Relaxed structures: Nb2Se3

A uniaxial stress strained Nb2Se3 along [100]. Positive strain is tensile. The atoms and the rest of the lattice relaxed, so that the only stress is the imposed one.

Nb2Se3 (P21/m), -2.4% uniaxial strain along [100], relaxed in PBE:
{"group": "P-1", "cell": {"a": 3.454, "b": 6.482, "c": 9.35, "alpha": 76.4, "beta": 90.0, "gamma": 90.0}, "sites": [["Nb", "2i", 0.2499, 0.8873, 0.6352], ["Nb", "2i", 0.25, 0.684, 0.0021], ["Se", "2i", 0.2499, 0.4757, 0.7981], ["Se", "2i", 0.25, 0.0248, 0.1583], ["Se", "2i", 0.2501, 0.2766, 0.5102]]}

Nb2Se3 (P21/m), -1.2% uniaxial strain along [100], relaxed in PBE:
{"group": "P-1", "cell": {"a": 3.447, "b": 6.562, "c": 9.319, "alpha": 76.17, "beta": 90.0, "gamma": 89.99}, "sites": [["Nb", "2i", 0.2499, 0.887, 0.6351], ["Nb", "2i", 0.2501, 0.6832, 0.0018], ["Se", "2i", 0.2497, 0.4773, 0.7975], ["Se", "2i", 0.25, 0.2738, 0.512], ["Se", "2i", 0.25, 0.0262, 0.1577]]}

Nb2Se3 (P21/m), +1.2% uniaxial strain along [100], relaxed in PBE:
{"group": "P2_1/m", "cell": {"a": 6.721, "b": 3.435, "c": 9.271, "beta": 104.36}, "sites": [["Nb", "2e", 0.1139, 0.75, 0.635], ["Nb", "2e", 0.3187, 0.75, 0.001], ["Se", "2e", 0.0299, 0.25, 0.8433], ["Se", "2e", 0.2677, 0.25, 0.4848], ["Se", "2e", 0.4804, 0.25, 0.2033]]}

Nb2Se3 (P21/m), +2.4% uniaxial strain along [100], relaxed in PBE:
{"group": "P2_1/m", "cell": {"a": 6.801, "b": 3.432, "c": 9.257, "beta": 104.73}, "sites": [["Nb", "2e", 0.1146, 0.75, 0.6348], ["Nb", "2e", 0.3202, 0.75, 0.0002], ["Se", "2e", 0.0326, 0.25, 0.8434], ["Se", "2e", 0.2647, 0.25, 0.4834], ["Se", "2e", 0.4813, 0.25, 0.2037]]}

Nb2Se3 (P21/m), +2.4% uniaxial strain along [100], other dimensions held, relaxed in PBE:
{"group": "P2_1/m", "cell": {"a": 6.801, "b": 3.441, "c": 9.306, "beta": 104.42}, "sites": [["Nb", "2e", 0.1145, 0.75, 0.6347], ["Nb", "2e", 0.3209, 0.75, 0.0007], ["Se", "2e", 0.0343, 0.25, 0.8436], ["Se", "2e", 0.264, 0.25, 0.4836], ["Se", "2e", 0.4812, 0.25, 0.203]]}
